Relaxed structures: CdHg2SSe2

In CdHg2SSe2, one S atom in 6 was replaced by Cl, As or Te. All runs used one cell of 36 atoms, in which the atoms and the lattice relaxed.

CdHg2SSe2 (Cm), relaxed in r2SCAN:
{"group": "Cm", "cell": {"a": 7.442, "b": 12.9, "c": 7.026, "beta": 90.0}, "sites": [["Cd", "2a", 0.1569, 0.5, 0.5182], ["Cd", "2a", 0.343, 0, 0.0181], ["Hg", "4b", 0.1731, 0.1622, 0.4993], ["Hg", "4b", 0.3269, 0.3378, 0.9994], ["S", "2a", 0.1601, 0.5, 0.881], ["S", "2a", 0.34, 0, 0.3809], ["Se", "4b", 0.1685, 0.1637, 0.8819], ["Se", "4b", 0.3315, 0.3363, 0.382]]}

CdHg2SSe2 (Cm), relaxed in PBEsol:
{"group": "Cm", "cell": {"a": 7.386, "b": 12.773, "c": 6.975, "beta": 90.0}, "sites": [["Cd", "2a", 0.1564, 0.5, 0.9823], ["Cd", "2a", 0.3436, 0, 0.4822], ["Hg", "4b", 0.1731, 0.1618, 0.9998], ["Hg", "4b", 0.3269, 0.3382, 0.4998], ["S", "2a", 0.1601, 0.5, 0.6199], ["S", "2a", 0.3399, 0, 0.1197], ["Se", "4b", 0.1681, 0.1639, 0.6183], ["Se", "4b", 0.3319, 0.3361, 0.1183]]}

CdHg2SSe2 (started in Cm), relaxed in HSE06:
{"group": "Cmc2_1", "cell": {"a": 12.899, "b": 7.445, "c": 7.023}, "sites": [["Cd", "4a", 0, 0.1565, 0.5173], ["Hg", "8b", 0.1622, 0.3277, 0.0001], ["S", "4a", 0, 0.1615, 0.8811], ["Se", "8b", 0.1643, 0.3316, 0.3816]]}

CdHg2SSe2 (started in Cm), relaxed in HISS:
{"group": "Cmc2_1", "cell": {"a": 12.811, "b": 7.391, "c": 6.978}, "sites": [["Cd", "4a", 0, 0.1564, 0.5176], ["Hg", "8b", 0.1622, 0.3278, 0.0001], ["S", "4a", 0, 0.162, 0.8815], ["Se", "8b", 0.1643, 0.3316, 0.3813]]}

Cl substituting for S in CdHg2SSe2 (Cm), 1 in 6, relaxed in r2SCAN:
36
Lattice="-6.4915 -3.7348 7.0794 6.4915 -3.7348 7.0794 0 7.4911 7.0908" pbc="T T T"
Se -2.101 -1.28 2.665
Se 2.101 -1.28 2.665
S 0 2.54 2.666
S 0 -2.563 6.23
Se -4.339 -2.465 6.243
Se 4.339 -2.465 6.243
Se -2.097 1.199 6.205
Se 2.097 1.199 6.205
S 0 4.919 6.191
Hg -2.075 -1.339 7.152
Hg 2.075 -1.339 7.152
Cd 0 2.547 7.157
S 0 2.574 9.724
S 0 -4.958 9.795
Se -2.14 -1.246 9.827
Se 2.14 -1.246 9.827
Se -4.352 2.502 9.849
Se 4.352 2.502 9.849
Cd 0 -2.572 10.618
Hg -4.404 -2.481 10.576
Hg 4.404 -2.481 10.576
Hg -2.058 1.32 10.616
Hg 2.058 1.32 10.616
Cd 0 4.915 10.763
Cl 0 -2.598 13.254
Se -2.118 1.32 13.31
Se 2.118 1.32 13.31
Hg -4.425 2.468 14.134
Hg 4.425 2.468 14.134
Cd 0 -5.031 14.293
Hg -2.522 -1.056 14.337
Hg 2.522 -1.056 14.337
Cd 0 2.579 14.34
Hg -2.147 1.356 17.732
Hg 2.147 1.356 17.732
Cd 0 -2.579 17.792

Cl substituting for S in CdHg2SSe2 (Cm), 1 in 6, relaxed in PBEsol:
36
Lattice="-6.4332 -3.7041 7.0147 6.4332 -3.7041 7.0147 0 7.4259 7.0242" pbc="T T T"
Se -2.085 -1.267 2.645
Se 2.085 -1.267 2.645
S 0 2.516 2.647
S 0 4.883 6.141
S 0 -2.537 6.174
Se -4.299 -2.449 6.184
Se 4.299 -2.449 6.184
Se -2.077 1.188 6.151
Se 2.077 1.188 6.151
Hg -2.057 -1.327 7.08
Hg 2.057 -1.327 7.08
Cd 0 2.533 7.097
S 0 2.549 9.641
S 0 -4.921 9.708
Se -2.125 -1.238 9.735
Se 2.125 -1.238 9.735
Se -4.314 2.477 9.756
Se 4.314 2.477 9.756
Cd 0 -2.552 10.521
Hg -4.368 -2.457 10.486
Hg 4.368 -2.457 10.486
Hg -2.04 1.305 10.51
Hg 2.04 1.305 10.51
Cd 0 4.872 10.664
Cl 0 -2.564 13.142
Se -2.099 1.311 13.182
Se 2.099 1.311 13.182
Hg -4.382 2.441 14.009
Hg 4.382 2.441 14.009
Cd 0 -4.99 14.164
Hg -2.468 -1.059 14.189
Hg 2.468 -1.059 14.189
Cd 0 2.561 14.207
Cd 0 -2.561 17.635
Hg -2.122 1.334 17.563
Hg 2.122 1.334 17.563

Cl substituting for S in CdHg2SSe2 (Cm), 1 in 6, relaxed in HSE06:
36
Lattice="-6.4971 -3.7363 7.0785 6.4971 -3.7363 7.0785 0 7.5006 7.0934" pbc="T T T"
Se -2.119 -1.272 2.674
Se 2.119 -1.272 2.674
S 0 2.534 2.676
Se -4.34 -2.468 6.238
S 0 -2.55 6.234
Se 4.34 -2.468 6.238
Se -2.104 1.213 6.213
Se 2.104 1.213 6.213
S 0 4.943 6.206
Hg -2.083 -1.328 7.139
Hg 2.083 -1.328 7.139
Cd 0 2.561 7.169
S 0 2.56 9.746
S 0 -4.973 9.79
Se -2.144 -1.248 9.814
Se 2.144 -1.248 9.814
Se -4.351 2.502 9.838
Se 4.351 2.502 9.838
Cd 0 -2.58 10.604
Hg -4.4 -2.472 10.586
Hg 4.4 -2.472 10.586
Hg -2.068 1.306 10.615
Hg 2.068 1.306 10.615
Cd 0 4.925 10.756
Cl 0 -2.614 13.246
Se -2.129 1.329 13.312
Se 2.129 1.329 13.312
Hg -4.425 2.486 14.148
Hg 4.425 2.486 14.148
Cd 0 -5.041 14.297
Hg -2.53 -1.037 14.334
Hg 2.53 -1.037 14.334
Cd 0 2.591 14.331
Hg -2.14 1.343 17.729
Hg 2.14 1.343 17.729
Cd 0 -2.579 17.795

As substituting for S in CdHg2SSe2 (Cm), 1 in 6, spin-polarized, relaxed in r2SCAN:
36
Lattice="-6.4474 -3.7051 7.07 6.4474 -3.7051 7.07 0 7.4345 7.0828" pbc="T T T"
Se -2.123 -1.225 2.723
Se 2.123 -1.225 2.723
S 0 2.525 2.776
Se -4.345 -2.466 6.227
S 0 -2.506 6.209
Se 4.345 -2.466 6.227
Se -2.111 1.319 6.265
Se 2.111 1.319 6.265
S 0 4.938 6.27
Hg -2.106 -1.233 6.97
Hg 2.106 -1.233 6.97
Cd 0 2.584 7.254
S 0 -4.906 9.668
Se -2.136 -1.218 9.68
Se 2.136 -1.218 9.68
Se -4.317 2.484 9.81
S 0 2.53 9.802
Se 4.317 2.484 9.81
Cd 0 -2.518 10.578
Hg -4.317 -2.385 10.665
Hg 4.317 -2.385 10.665
Hg -2.093 1.269 10.653
Hg 2.093 1.269 10.653
Cd 0 4.9 10.736
As 0 -2.615 13.173
Se -2.136 1.231 13.329
Se 2.136 1.231 13.329
Hg -1.951 -1.356 14.185
Hg 1.951 -1.356 14.185
Hg -4.335 2.446 14.191
Hg 4.335 2.446 14.191
Cd 0 2.542 14.195
Cd 0 -4.927 14.387
Hg -2.059 1.318 17.679
Hg 2.059 1.318 17.679
Cd 0 -2.497 17.847

As substituting for S in CdHg2SSe2 (Cm), 1 in 6, spin-polarized, relaxed in PBEsol:
36
Lattice="-6.3989 -3.6845 7.0068 6.3989 -3.6845 7.0068 0 7.3695 7.0071" pbc="T T T"
Se -2.111 -1.228 2.697
Se 2.111 -1.228 2.697
S 0 2.495 2.738
Se -4.307 -2.454 6.173
S 0 -2.491 6.155
Se 4.307 -2.454 6.173
Se -2.094 1.29 6.202
Se 2.094 1.29 6.202
S 0 4.891 6.192
Hg -2.083 -1.242 6.931
Hg 2.083 -1.242 6.931
Cd 0 2.558 7.172
S 0 -4.881 9.591
Se -2.12 -1.224 9.607
Se 2.12 -1.224 9.607
Se -4.283 2.454 9.704
S 0 2.496 9.699
Se 4.283 2.454 9.704
Cd 0 -2.516 10.502
Hg -2.074 1.252 10.541
Hg 2.074 1.252 10.541
Hg -4.298 -2.388 10.557
Hg 4.298 -2.388 10.557
Cd 0 4.847 10.627
As 0 -2.587 13.077
Se -2.123 1.22 13.196
Se 2.123 1.22 13.196
Hg -1.975 -1.332 14.038
Hg 1.975 -1.332 14.038
Hg -4.318 2.412 14.053
Hg 4.318 2.412 14.053
Cd 0 2.512 14.063
Cd 0 -4.898 14.24
Hg -2.037 1.285 17.518
Hg 2.037 1.285 17.518
Cd 0 -2.503 17.661

As substituting for S in CdHg2SSe2 (Cm), 1 in 6, spin-polarized, relaxed in HSE06:
36
Lattice="-6.4655 -3.7026 7.0698 6.4655 -3.7026 7.0698 0 7.4194 7.0773" pbc="T T T"
Se -2.129 -1.231 2.698
Se 2.129 -1.231 2.698
S 0 2.507 2.765
S 0 -2.5 6.207
Se -4.346 -2.435 6.214
Se 4.346 -2.435 6.214
Se -2.102 1.295 6.248
Se 2.102 1.295 6.248
S 0 4.943 6.257
Hg -2.096 -1.241 7.023
Hg 2.096 -1.241 7.023
Cd 0 2.583 7.238
S 0 -4.925 9.676
Se -2.144 -1.229 9.703
Se 2.144 -1.229 9.703
Se -4.317 2.471 9.813
S 0 2.51 9.792
Se 4.317 2.471 9.813
Cd 0 -2.542 10.596
Hg -4.337 -2.403 10.653
Hg 4.337 -2.403 10.653
Hg -2.091 1.264 10.653
Hg 2.091 1.264 10.653
Cd 0 4.887 10.725
As 0 -2.546 13.197
Se -2.146 1.223 13.323
Se 2.146 1.223 13.323
Hg -2.027 -1.365 14.196
Hg 2.027 -1.365 14.196
Hg -4.353 2.457 14.161
Cd 0 2.531 14.194
Hg 4.353 2.457 14.161
Cd 0 -4.926 14.378
Hg -2.079 1.309 17.664
Hg 2.079 1.309 17.664
Cd 0 -2.505 17.827

As substituting for S in CdHg2SSe2 (Cm), 1 in 6, spin-polarized, relaxed in HISS:
36
Lattice="-6.4572 -3.6403 6.9967 6.4572 -3.6403 6.9967 0 7.3913 7.0549" pbc="T T T"
Se -2.116 -1.19 2.657
Se 2.116 -1.19 2.657
S 0 2.523 2.724
Se -4.305 -2.348 6.134
Se 4.305 -2.348 6.134
S 0 -2.443 6.151
Se -2.081 1.335 6.208
Se 2.081 1.335 6.208
S 0 4.969 6.224
Hg -2.059 -1.174 6.995
Hg 2.059 -1.174 6.995
Cd 0 2.621 7.195
S 0 -4.899 9.563
Se -2.129 -1.188 9.649
Se 2.129 -1.188 9.649
S 0 2.54 9.736
Se -4.288 2.482 9.762
Se 4.288 2.482 9.762
Cd 0 -2.556 10.45
Hg -4.342 -2.33 10.563
Hg 4.342 -2.33 10.563
Hg -2.065 1.296 10.596
Hg 2.065 1.296 10.596
Cd 0 4.907 10.661
As 0 -2.367 13.06
Se -2.148 1.27 13.24
Se 2.148 1.27 13.24
Hg -4.339 2.511 14.032
Hg 4.339 2.511 14.032
Hg -2.054 -1.315 14.106
Hg 2.054 -1.315 14.106
Cd 0 2.562 14.075
Cd 0 -5.002 14.236
Hg -2.111 1.375 17.499
Hg 2.111 1.375 17.499
Cd 0 -2.378 17.666

Te substituting for S in CdHg2SSe2 (Cm), 1 in 6, relaxed in r2SCAN:
36
Lattice="-6.4811 -3.7501 7.0813 6.4811 -3.7501 7.0813 0 7.4829 7.0722" pbc="T T T"
Se -2.125 -1.261 2.711
Se 2.125 -1.261 2.711
S 0 2.516 2.775
Se -4.353 -2.525 6.234
S 0 -2.535 6.232
Se 4.353 -2.525 6.234
S 0 4.941 6.242
Se -2.092 1.281 6.251
Se 2.092 1.281 6.251
Hg -2.129 -1.277 7.001
Hg 2.129 -1.277 7.001
Cd 0 2.584 7.231
S 0 -4.984 9.693
Se -2.173 -1.239 9.7
Se 2.173 -1.239 9.7
S 0 2.542 9.79
Se -4.336 2.489 9.86
Se 4.336 2.489 9.86
Cd 0 -2.554 10.437
Hg -2.078 1.262 10.642
Hg 2.078 1.262 10.642
Hg -4.35 -2.472 10.652
Hg 4.35 -2.472 10.652
Cd 0 4.916 10.747
Te 0 -2.585 13.249
Se -2.144 1.26 13.325
Se 2.144 1.26 13.325
Hg -4.38 2.428 14.158
Hg 4.38 2.428 14.158
Cd 0 2.552 14.21
Hg -2.2 -1.25 14.277
Hg 2.2 -1.25 14.277
Cd 0 -5.128 14.413
Hg -2.089 1.313 17.693
Hg 2.089 1.313 17.693
Cd 0 -2.586 17.829

Te substituting for S in CdHg2SSe2 (Cm), 1 in 6, relaxed in PBEsol:
36
Lattice="-6.4226 -3.7147 7.0228 6.4226 -3.7147 7.0228 0 7.4292 7.0226" pbc="T T T"
Se -2.107 -1.249 2.686
Se 2.107 -1.249 2.686
S 0 2.493 2.752
Se -4.311 -2.495 6.183
S 0 -2.515 6.175
Se 4.311 -2.495 6.183
Se -2.076 1.266 6.2
Se 2.076 1.266 6.2
S 0 4.905 6.187
Hg -2.097 -1.27 6.965
Hg 2.097 -1.27 6.965
Cd 0 2.569 7.167
S 0 -4.945 9.612
Se -2.149 -1.224 9.632
Se 2.149 -1.224 9.632
S 0 2.526 9.705
Se -4.296 2.478 9.779
Se 4.296 2.478 9.779
Cd 0 -2.542 10.366
Hg -4.315 -2.444 10.566
Hg 4.315 -2.444 10.566
Hg -2.056 1.266 10.556
Hg 2.056 1.266 10.556
Cd 0 4.879 10.661
Te 0 -2.545 13.15
Se -2.131 1.268 13.215
Se 2.131 1.268 13.215
Hg -4.355 2.428 14.056
Hg 4.355 2.428 14.056
Cd 0 2.541 14.103
Hg -2.193 -1.212 14.161
Hg 2.193 -1.212 14.161
Cd 0 -5.068 14.293
Hg -2.068 1.315 17.561
Hg 2.068 1.315 17.561
Cd 0 -2.557 17.678

Te substituting for S in CdHg2SSe2 (Cm), 1 in 6, relaxed in HSE06:
36
Lattice="-6.4852 -3.7436 7.0676 6.4852 -3.7436 7.0676 0 7.4916 7.07" pbc="T T T"
Se -2.132 -1.258 2.7
Se 2.132 -1.258 2.7
S 0 2.507 2.767
Se -4.343 -2.511 6.223
S 0 -2.526 6.222
Se 4.343 -2.511 6.223
Se -2.097 1.276 6.24
Se 2.097 1.276 6.24
S 0 4.958 6.235
Hg -2.119 -1.272 7.022
Hg 2.119 -1.272 7.022
Cd 0 2.589 7.208
S 0 -4.992 9.687
Se -2.173 -1.233 9.703
Se 2.173 -1.233 9.703
Se -4.333 2.499 9.834
S 0 2.539 9.777
Se 4.333 2.499 9.834
Cd 0 -2.562 10.442
Hg -4.359 -2.466 10.634
Hg 4.359 -2.466 10.634
Hg -2.085 1.28 10.628
Hg 2.085 1.28 10.628
Cd 0 4.924 10.729
Te 0 -2.553 13.247
Se -2.156 1.282 13.304
Se 2.156 1.282 13.304
Hg -4.389 2.458 14.139
Hg 4.389 2.458 14.139
Hg -2.215 -1.222 14.239
Hg 2.215 -1.222 14.239
Cd 0 2.563 14.198
Cd 0 -5.107 14.369
Hg -2.097 1.32 17.675
Hg 2.097 1.32 17.675
Cd 0 -2.571 17.787

Te substituting for S in CdHg2SSe2 (Cm), 1 in 6, relaxed in HISS:
36
Lattice="-6.4395 -3.7196 7.0239 6.4395 -3.7196 7.0239 0 7.4364 7.0224" pbc="T T T"
Se -2.119 -1.25 2.684
Se 2.119 -1.25 2.684
S 0 2.488 2.748
Se -4.311 -2.498 6.182
S 0 -2.507 6.185
Se 4.311 -2.498 6.182
Se -2.082 1.266 6.198
Se 2.082 1.266 6.198
S 0 4.925 6.195
Hg -2.106 -1.266 6.976
Hg 2.106 -1.266 6.976
Cd 0 2.572 7.165
S 0 -4.961 9.627
Se -2.161 -1.228 9.639
Se 2.161 -1.228 9.639
S 0 2.516 9.716
Se -4.3 2.479 9.768
Se 4.3 2.479 9.768
Cd 0 -2.545 10.376
Hg -4.33 -2.452 10.567
Hg 4.33 -2.452 10.567
Hg -2.07 1.263 10.559
Hg 2.07 1.263 10.559
Cd 0 4.887 10.66
Te 0 -2.537 13.164
Se -2.141 1.269 13.216
Se 2.141 1.269 13.216
Hg -2.202 -1.217 14.149
Hg 2.202 -1.217 14.149
Hg -4.357 2.433 14.053
Hg 4.357 2.433 14.053
Cd 0 2.541 14.107
Cd 0 -5.077 14.279
Hg -2.079 1.304 17.564
Hg 2.079 1.304 17.564
Cd 0 -2.556 17.676
